Relaxed structures: Ti2InS

The amount of Br in Ti2InS was varied, by putting it in place of one S atom in cells of 28 and 16 atoms. In each cell the atoms and the lattice relaxed.

Br substituting for S in Ti2InS (R-3m), 14.3% Br, relaxed in r2SCAN:
{"group": "R-3", "cell": {"a": 9.081, "c": 21.295}, "sites": [["Br", "3b", 0, 0, 0.5], ["In", "3a", 0, 0, 0], ["In", "18f", 0.0549, 0.8187, 0.6657], ["S", "18f", 0.0457, 0.8094, 0.1658], ["Ti", "6c", 0, 0, 0.226], ["Ti", "18f", 0.0463, 0.808, 0.8933], ["Ti", "18f", 0.0549, 0.7944, 0.4362]]}

Br substituting for S in Ti2InS (R-3m), 14.3% Br, relaxed in PBEsol:
{"group": "R-3", "cell": {"a": 8.993, "c": 21.069}, "sites": [["Br", "3a", 0, 0, 0], ["In", "3b", 0, 0, 0.5], ["In", "18f", 0.0532, 0.2367, 0.1658], ["S", "18f", 0.0457, 0.236, 0.666], ["Ti", "6c", 0, 0, 0.2737], ["Ti", "18f", 0.0466, 0.2383, 0.3933], ["Ti", "18f", 0.0534, 0.2566, 0.9372]]}

Br substituting for S in Ti2InS (R-3m), 14.3% Br, relaxed in HSE06:
{"group": "R-3", "cell": {"a": 9.046, "c": 21.193}, "sites": [["Br", "3a", 0, 0, 0], ["In", "3b", 0, 0, 0.5], ["In", "18f", 0.0557, 0.2346, 0.1656], ["S", "18f", 0.0449, 0.2354, 0.665], ["Ti", "6c", 0, 0, 0.2757], ["Ti", "18f", 0.0456, 0.2396, 0.3921], ["Ti", "18f", 0.0571, 0.2643, 0.9376]]}

Br substituting for S in Ti2InS (R-3m), 25% Br, relaxed in r2SCAN:
{"group": "R-3m", "cell": {"a": 6.911, "c": 21.282}, "sites": [["Br", "3b", 0, 0, 0.5], ["In", "3a", 0, 0, 0], ["In", "9e", 0, 0.5, 0], ["S", "9d", 0, 0.5, 0.5], ["Ti", "6c", 0, 0, 0.226], ["Ti", "18h", 0.0254, 0.5127, 0.7706]]}

Br substituting for S in Ti2InS (R-3m), 25% Br, relaxed in PBEsol:
{"group": "R-3m", "cell": {"a": 6.845, "c": 21.035}, "sites": [["Br", "3b", 0, 0, 0.5], ["In", "3a", 0, 0, 0], ["In", "9e", 0, 0.5, 0], ["S", "9d", 0, 0.5, 0.5], ["Ti", "6c", 0, 0, 0.2261], ["Ti", "18h", 0.0219, 0.511, 0.7711]]}

Br substituting for S in Ti2InS (R-3m), 25% Br, relaxed in HSE06:
{"group": "R-3m", "cell": {"a": 6.891, "c": 21.146}, "sites": [["Br", "3a", 0, 0, 0], ["In", "3b", 0, 0, 0.5], ["In", "9d", 0, 0.5, 0.5], ["S", "9e", 0, 0.5, 0], ["Ti", "6c", 0, 0, 0.2756], ["Ti", "18h", 0.0277, 0.5139, 0.2719]]}
